Relaxed structures: GaAl5As5Sb

One point defect at a time was put into GaAl5As5Sb: As-on-Al antisite (site 1 of 5); Al-on-Ga antisite; As vacancy (site 2 of 5). The perfect cell has 48 atoms. Its lattice was held, and the atoms relaxed.

GaAl5As5Sb (P3m1), relaxed in GAM (VASP):
{"group": "P3m1", "cell": {"a": 4.147, "c": 20.312}, "sites": [["Al", "1a", 0, 0, 0.0056], ["Al", "1a", 0, 0, 0.4942], ["Al", "1b", "1/3", "2/3", 0.1683], ["Al", "1c", "2/3", "1/3", 0.3312], ["Al", "1c", "2/3", "1/3", 0.8431], ["As", "1a", 0, 0, 0.1286], ["As", "1a", 0, 0, 0.617], ["As", "1b", "1/3", "2/3", 0.2914], ["As", "1c", "2/3", "1/3", 0.4544], ["As", "1c", "2/3", "1/3", 0.966], ["Ga", "1b", "1/3", "2/3", 0.6584], ["Sb", "1b", "1/3", "2/3", 0.7919]]}

GaAl5As5Sb (P3m1), relaxed in r2SCAN+D3(BJ) (our DFT code):
{"group": "P3m1", "cell": {"a": 4.053, "c": 19.867}, "sites": [["Al", "1a", 0, 0, 0.1574], ["Al", "1a", 0, 0, 0.6683], ["Al", "1b", "1/3", "2/3", 0.5054], ["Al", "1b", "1/3", "2/3", 0.9946], ["Al", "1c", "2/3", "1/3", 0.8314], ["As", "1a", 0, 0, 0.0342], ["As", "1a", 0, 0, 0.545], ["As", "1b", "1/3", "2/3", 0.3822], ["As", "1b", "1/3", "2/3", 0.8712], ["As", "1c", "2/3", "1/3", 0.7081], ["Ga", "1c", "2/3", "1/3", 0.3421], ["Sb", "1c", "2/3", "1/3", 0.21]]}

A neutral As-on-Al antisite (site 1 of 5) in GaAl5As5Sb (P3m1), 48-atom cell, spin-polarized, relaxed in r2SCAN (our DFT code):
{"group": "P3m1", "cell": {"a": 8.145, "c": 19.957}, "sites": [["Al", "1a", 0, 0, 0.169], ["Al", "1b", "1/3", "2/3", 0.4947], ["Al", "1c", "2/3", "1/3", 0.3326], ["Al", "1c", "2/3", "1/3", 0.8424], ["Al", "3d", 0.1654, 0.3307, 0.8412], ["Al", "3d", 0.1666, 0.3333, 0.332], ["Al", "3d", 0.3336, 0.1668, 0.4945], ["Al", "3d", 0.335, 0.1675, 0.006], ["Al", "3d", 0.5012, 0.0024, 0.1697], ["As", "1a", 0, 0, 0.2921], ["As", "1b", "1/3", "2/3", 0.0047], ["As", "1b", "1/3", "2/3", 0.1343], ["As", "1b", "1/3", "2/3", 0.6178], ["As", "1c", "2/3", "1/3", 0.4554], ["As", "1c", "2/3", "1/3", 0.9657], ["As", "3d", 0.1575, 0.315, 0.9636], ["As", "3d", 0.1667, 0.3333, 0.4551], ["As", "3d", 0.3334, 0.1667, 0.1292], ["As", "3d", 0.334, 0.167, 0.6173], ["As", "3d", 0.5003, 0.0007, 0.2927], ["Ga", "1a", 0, 0, 0.6562], ["Ga", "3d", 0.5001, 0.0002, 0.6578], ["Sb", "1a", 0, 0, 0.7873], ["Sb", "3d", 0.0001, 0.5, 0.79]]}

A neutral As-on-Al antisite (site 1 of 5) in GaAl5As5Sb (P3m1), 48-atom cell, spin-polarized, relaxed in PBEsol (our DFT code):
{"group": "P3m1", "cell": {"a": 8.135, "c": 19.928}, "sites": [["Al", "1a", 0, 0, 0.4953], ["Al", "1b", "1/3", "2/3", 0.3319], ["Al", "1b", "1/3", "2/3", 0.842], ["Al", "1c", "2/3", "1/3", 0.1695], ["Al", "3d", 0.0005, 0.5003, 0.4949], ["Al", "3d", 0.0031, 0.5015, 0.0067], ["Al", "3d", 0.1677, 0.3355, 0.1692], ["Al", "3d", 0.3334, 0.1667, 0.3323], ["Al", "3d", 0.3354, 0.1677, 0.8412], ["As", "1a", 0, 0, 0.0033], ["As", "1a", 0, 0, 0.1312], ["As", "1a", 0, 0, 0.6185], ["As", "1b", "1/3", "2/3", 0.455], ["As", "1b", "1/3", "2/3", 0.9656], ["As", "1c", "2/3", "1/3", 0.2926], ["As", "3d", 0.0007, 0.5004, 0.6179], ["As", "3d", 0.1664, 0.3327, 0.2923], ["As", "3d", 0.3333, 0.1666, 0.4555], ["As", "3d", 0.3517, 0.1759, 0.9643], ["As", "3d", 0.5001, 0.0003, 0.1296], ["Ga", "1c", "2/3", "1/3", 0.6557], ["Ga", "3d", 0.1667, 0.3334, 0.6571], ["Sb", "1c", "2/3", "1/3", 0.7874], ["Sb", "3d", 0.1666, 0.3332, 0.7896]]}

A neutral As-on-Al antisite (site 1 of 5) in GaAl5As5Sb (P3m1), 48-atom cell, spin-polarized, relaxed in r2SCAN+D3(BJ) (our DFT code):
{"group": "P3m1", "cell": {"a": 8.106, "c": 19.867}, "sites": [["Al", "1a", 0, 0, 0.169], ["Al", "1b", "1/3", "2/3", 0.4947], ["Al", "1c", "2/3", "1/3", 0.3326], ["Al", "1c", "2/3", "1/3", 0.8425], ["Al", "3d", 0.1654, 0.3307, 0.8414], ["Al", "3d", 0.1666, 0.3333, 0.332], ["Al", "3d", 0.3336, 0.1668, 0.4945], ["Al", "3d", 0.3352, 0.1676, 0.0061], ["Al", "3d", 0.5012, 0.0023, 0.1696], ["As", "1a", 0, 0, 0.2922], ["As", "1b", "1/3", "2/3", 0.0046], ["As", "1b", "1/3", "2/3", 0.1342], ["As", "1b", "1/3", "2/3", 0.6178], ["As", "1c", "2/3", "1/3", 0.4553], ["As", "1c", "2/3", "1/3", 0.9658], ["As", "3d", 0.1574, 0.3149, 0.9637], ["As", "3d", 0.1667, 0.3333, 0.4552], ["As", "3d", 0.3334, 0.1667, 0.1292], ["As", "3d", 0.3341, 0.167, 0.6173], ["As", "3d", 0.5003, 0.0006, 0.2927], ["Ga", "1a", 0, 0, 0.6561], ["Ga", "3d", 0.5001, 0.0002, 0.6578], ["Sb", "1a", 0, 0, 0.7872], ["Sb", "3d", 0.0001, 0.5001, 0.7899]]}

A neutral Al-on-Ga antisite in GaAl5As5Sb (P3m1), 48-atom cell, relaxed in r2SCAN (our DFT code):
{"group": "P3m1", "cell": {"a": 8.145, "c": 19.957}, "sites": [["Al", "1a", 0, 0, 0.1686], ["Al", "1a", 0, 0, 0.6573], ["Al", "1b", "1/3", "2/3", 0.0054], ["Al", "1b", "1/3", "2/3", 0.4945], ["Al", "1c", "2/3", "1/3", 0.3315], ["Al", "1c", "2/3", "1/3", 0.8426], ["Al", "3d", 0.0001, 0.5, 0.1686], ["Al", "3d", 0.1664, 0.3329, 0.8427], ["Al", "3d", 0.1667, 0.3333, 0.3317], ["Al", "3d", 0.3333, 0.1667, 0.0055], ["Al", "3d", 0.3338, 0.1669, 0.4946], ["As", "1a", 0, 0, 0.2919], ["As", "1b", "1/3", "2/3", 0.1287], ["As", "1b", "1/3", "2/3", 0.6177], ["As", "1c", "2/3", "1/3", 0.4547], ["As", "1c", "2/3", "1/3", 0.9658], ["As", "3d", 0.0001, 0.5, 0.2918], ["As", "3d", 0.1666, 0.3333, 0.455], ["As", "3d", 0.1667, 0.3334, 0.9658], ["As", "3d", 0.3333, 0.1667, 0.1288], ["As", "3d", 0.3333, 0.1667, 0.6177], ["Ga", "3d", 0.5001, 0.0001, 0.658], ["Sb", "1a", 0, 0, 0.7899], ["Sb", "3d", 0.0001, 0.5001, 0.7903]]}

A neutral Al-on-Ga antisite in GaAl5As5Sb (P3m1), 48-atom cell, relaxed in PBEsol (our DFT code):
{"group": "P3m1", "cell": {"a": 8.135, "c": 19.928}, "sites": [["Al", "1a", 0, 0, 0.1686], ["Al", "1a", 0, 0, 0.6572], ["Al", "1b", "1/3", "2/3", 0.0054], ["Al", "1b", "1/3", "2/3", 0.4946], ["Al", "1c", "2/3", "1/3", 0.3314], ["Al", "1c", "2/3", "1/3", 0.8425], ["Al", "3d", 0.0001, 0.5, 0.1685], ["Al", "3d", 0.1664, 0.3329, 0.8427], ["Al", "3d", 0.1667, 0.3333, 0.3317], ["Al", "3d", 0.3333, 0.1667, 0.0054], ["Al", "3d", 0.3339, 0.1669, 0.4946], ["As", "1a", 0, 0, 0.292], ["As", "1b", "1/3", "2/3", 0.1287], ["As", "1b", "1/3", "2/3", 0.6179], ["As", "1c", "2/3", "1/3", 0.4547], ["As", "1c", "2/3", "1/3", 0.9658], ["As", "3d", 0.0001, 0.5001, 0.2919], ["As", "3d", 0.1666, 0.3333, 0.4551], ["As", "3d", 0.1667, 0.3334, 0.9659], ["As", "3d", "1/3", "1/6", 0.1288], ["As", "3d", 0.3337, 0.1669, 0.6179], ["Ga", "3d", 0.5, 0, 0.658], ["Sb", "1a", 0, 0, 0.7897], ["Sb", "3d", 0.0002, 0.5001, 0.79]]}

A neutral Al-on-Ga antisite in GaAl5As5Sb (P3m1), 48-atom cell, relaxed in GAM (VASP):
{"group": "P3m1", "cell": {"a": 8.294, "c": 20.312}, "sites": [["Al", "1a", 0, 0, 0.1683], ["Al", "1a", 0, 0, 0.6576], ["Al", "1b", "1/3", "2/3", 0.0054], ["Al", "1b", "1/3", "2/3", 0.4941], ["Al", "1c", "2/3", "1/3", 0.3314], ["Al", "1c", "2/3", "1/3", 0.8432], ["Al", "3d", 0, 0.5, 0.1683], ["Al", "3d", 0.1662, 0.3324, 0.843], ["Al", "3d", 0.1667, 0.3333, 0.3312], ["Al", "3d", 0.3333, 0.1666, 0.0056], ["Al", "3d", 0.3333, 0.1667, 0.4945], ["As", "1a", 0, 0, 0.2914], ["As", "1b", "1/3", "2/3", 0.1284], ["As", "1b", "1/3", "2/3", 0.6169], ["As", "1c", "2/3", "1/3", 0.4547], ["As", "1c", "2/3", "1/3", 0.966], ["As", "3d", 0.1666, 0.3331, 0.9659], ["As", "3d", 0.1666, 0.3332, 0.4544], ["As", "3d", 0.3312, 0.1656, 0.6174], ["As", "3d", 0.3333, 0.1667, 0.1285], ["As", "3d", 0.5, 0.0001, 0.2914], ["Ga", "3d", 0.0001, 0.5001, 0.6585], ["Sb", "1a", 0, 0, 0.7906], ["Sb", "3d", 0.0001, 0.5, 0.792]]}

A neutral Al-on-Ga antisite in GaAl5As5Sb (P3m1), 48-atom cell, relaxed in r2SCAN+D3(BJ) (our DFT code):
{"group": "P3m1", "cell": {"a": 8.106, "c": 19.867}, "sites": [["Al", "1a", 0, 0, 0.1686], ["Al", "1a", 0, 0, 0.6572], ["Al", "1b", "1/3", "2/3", 0.0055], ["Al", "1b", "1/3", "2/3", 0.4945], ["Al", "1c", "2/3", "1/3", 0.3314], ["Al", "1c", "2/3", "1/3", 0.8427], ["Al", "3d", 0.0001, 0.5, 0.1686], ["Al", "3d", 0.1664, 0.3329, 0.8428], ["Al", "3d", 0.1667, 0.3333, 0.3317], ["Al", "3d", 0.3333, 0.1667, 0.0055], ["Al", "3d", 0.3339, 0.1669, 0.4945], ["As", "1a", 0, 0, 0.2919], ["As", "1b", "1/3", "2/3", 0.1288], ["As", "1b", "1/3", "2/3", 0.6177], ["As", "1c", "2/3", "1/3", 0.4547], ["As", "1c", "2/3", "1/3", 0.9659], ["As", "3d", 0.0001, 0.5, 0.2918], ["As", "3d", 0.1666, 0.3333, 0.455], ["As", "3d", 0.1667, 0.3334, 0.9659], ["As", "3d", 0.3333, 0.1667, 0.1288], ["As", "3d", 0.3334, 0.1667, 0.6177], ["Ga", "3d", 0.5, 0.0001, 0.658], ["Sb", "1a", 0, 0, 0.7898], ["Sb", "3d", 0.0002, 0.5001, 0.7901]]}

A neutral As vacancy (site 2 of 5) in GaAl5As5Sb (P3m1), 48-atom cell, relaxed in r2SCAN (our DFT code):
47
Lattice="8.1449 0 0 -4.0724 7.0537 0 0 0 19.9571" pbc="T T T"
Al -2.017 3.524 0.084
Al 2.051 3.52 0.13
Al 0.015 7.042 0.084
Al -4.067 7.053 0.112
As 4.057 0.018 2.567
As 8.129 0.012 2.575
As 2.023 3.537 2.598
As 6.088 3.535 2.567
Al -0.024 2.362 3.387
Al 4.052 2.365 3.427
Al -2.054 5.891 3.377
Al 2.017 5.897 3.387
As -2.078 5.905 5.843
As -0.052 2.375 5.851
As 4.012 2.389 5.928
As 1.991 5.915 5.851
Al -0.044 4.731 6.648
Al 1.95 1.182 6.703
Al 6.07 1.201 6.689
Al 4.026 4.778 6.703
As -0.038 4.727 9.101
As 1.862 1.163 9.186
As 6.015 1.232 9.165
As 3.998 4.863 9.186
Al 3.953 0.035 9.858
Al 2.024 3.536 9.884
Al 6.021 3.616 9.858
Al 7.945 0.118 10.316
As 4.132 0.034 12.302
As 6.112 3.462 12.302
As 1.997 3.552 12.318
Ga 0.037 2.013 12.738
Ga 2.35 6.019 12.738
Ga 4.012 2.388 13.108
Ga -1.576 5.615 13.279
Sb 0.035 2.273 15.531
Sb 2.123 5.89 15.531
Sb 4.122 2.325 15.755
Sb -1.964 5.839 15.836
Al 0.152 4.617 16.719
Al 6.189 1.132 16.772
Al 2.032 1.204 16.796
Al 4.048 4.696 16.796
As 6.128 1.167 19.238
As 0.041 4.681 19.219
As 2.042 1.173 19.261
As 4.08 4.702 19.261

A neutral As vacancy (site 2 of 5) in GaAl5As5Sb (P3m1), 48-atom cell, relaxed in PBEsol (our DFT code):
47
Lattice="8.1354 0 0 -4.0677 7.0454 0 0 0 19.9283" pbc="T T T"
Al -2.012 3.521 0.075
Al 2.051 3.515 0.133
Al -4.061 7.044 0.111
Al 0.014 7.031 0.075
As 4.052 0.02 2.561
As 8.12 0.012 2.573
As 2.021 3.533 2.6
As 6.079 3.53 2.561
Al -0.026 2.36 3.382
Al 4.048 2.362 3.431
Al -2.05 5.883 3.372
Al 2.013 5.892 3.382
As -0.054 2.373 5.847
As -2.076 5.898 5.838
As 1.987 5.909 5.847
As 4.005 2.387 5.937
Al -0.045 4.725 6.645
Al 1.943 1.18 6.702
Al 6.064 1.198 6.689
Al 4.02 4.777 6.702
As -0.034 4.719 9.098
As 1.841 1.156 9.186
As 6.008 1.231 9.166
As 3.989 4.877 9.186
Al 3.941 0.037 9.843
Al 6.008 3.618 9.843
Al 2.028 3.528 9.877
Al 7.927 0.123 10.343
As 4.137 0.037 12.287
As 6.107 3.448 12.287
As 1.983 3.555 12.315
Ga 0.033 1.985 12.694
Ga 2.367 6.029 12.694
Ga 4.002 2.389 13.089
Ga -1.563 5.602 13.27
Sb 0.033 2.268 15.47
Sb 2.122 5.886 15.47
Sb 4.127 2.317 15.729
Sb -1.963 5.833 15.822
Al 6.198 1.121 16.742
Al 0.165 4.604 16.675
Al 2.025 1.213 16.764
Al 4.031 4.689 16.764
As 2.038 1.173 19.23
As 6.122 1.165 19.207
As 0.046 4.673 19.177
As 4.073 4.698 19.23

A neutral As vacancy (site 2 of 5) in GaAl5As5Sb (P3m1), 48-atom cell, relaxed in GAM (VASP):
47
Lattice="8.2936 0 0 -4.1468 7.1825 0 0 0 20.3118" pbc="T T T"
Al -2.055 3.589 0.104
Al 2.085 3.587 0.126
Al -4.141 7.181 0.118
Al 0.013 7.172 0.104
As 4.131 0.016 2.621
As 8.277 0.012 2.62
As 2.058 3.603 2.634
As 6.2 3.601 2.621
Al -0.024 2.407 3.439
Al -2.093 5.999 3.432
Al 2.053 6.003 3.439
Al 4.123 2.411 3.469
As -0.051 2.421 5.944
As -2.114 6.012 5.938
As 2.027 6.02 5.944
As 4.088 2.43 6.002
Al 1.992 1.207 6.787
Al 6.178 1.224 6.777
Al -0.045 4.817 6.763
Al 4.099 4.858 6.787
As 1.937 1.204 9.309
As 6.113 1.262 9.293
As -0.041 4.814 9.252
As 4.074 4.907 9.309
Al 4.032 0.027 10.042
Al 6.141 3.681 10.042
Al 2.053 3.605 10.075
Al 8.12 0.103 10.308
As 4.206 0.034 12.514
As 6.222 3.527 12.514
As 2.028 3.62 12.535
Ga 0.034 2.01 12.986
Ga 2.425 6.152 12.986
Ga 4.08 2.436 13.346
Ga -1.647 5.742 13.507
Sb 0.033 2.318 15.89
Sb 2.158 5.999 15.89
Sb 4.196 2.368 16.07
Sb -2.005 5.949 16.145
Al 0.135 4.713 17.047
Al 2.075 1.221 17.117
Al 6.292 1.158 17.11
Al 4.129 4.779 17.117
As 2.083 1.191 19.618
As 6.236 1.19 19.609
As 0.033 4.772 19.583
As 4.159 4.787 19.618

A neutral As vacancy (site 2 of 5) in GaAl5As5Sb (P3m1), 48-atom cell, relaxed in r2SCAN+D3(BJ) (our DFT code):
47
Lattice="8.1064 0 0 -4.0532 7.0204 0 0 0 19.8665" pbc="T T T"
Al -2.006 3.508 0.081
Al 2.041 3.504 0.131
Al -4.048 7.02 0.113
Al 0.014 7.008 0.081
As 4.038 0.018 2.555
As 8.09 0.012 2.564
As 2.013 3.52 2.588
As 6.059 3.518 2.555
Al -0.024 2.351 3.372
Al 4.033 2.354 3.415
Al -2.043 5.862 3.362
Al 2.007 5.87 3.372
As -0.052 2.364 5.826
As -2.068 5.877 5.817
As 1.982 5.887 5.826
As 3.993 2.377 5.908
Al -0.044 4.708 6.618
Al 1.94 1.175 6.677
Al 6.043 1.194 6.663
Al 4.007 4.757 6.677
As 5.99 1.224 9.128
As -0.038 4.704 9.061
As 1.847 1.154 9.15
As 3.979 4.847 9.15
Al 3.933 0.036 9.811
Al 2.016 3.519 9.837
Al 5.991 3.599 9.811
Al 7.905 0.119 10.298
As 4.116 0.034 12.246
As 6.084 3.443 12.246
As 1.986 3.536 12.264
Ga 0.038 1.993 12.673
Ga 2.348 5.995 12.673
Ga 3.993 2.377 13.047
Ga -1.574 5.591 13.215
Sb 0.034 2.26 15.446
Sb 2.116 5.864 15.446
Sb 4.103 2.314 15.682
Sb -1.958 5.813 15.762
Al 0.153 4.594 16.633
Al 6.162 1.125 16.695
Al 2.02 1.201 16.72
Al 4.025 4.674 16.72
As 6.099 1.161 19.15
As 0.042 4.659 19.124
As 2.032 1.168 19.174
As 4.06 4.681 19.174
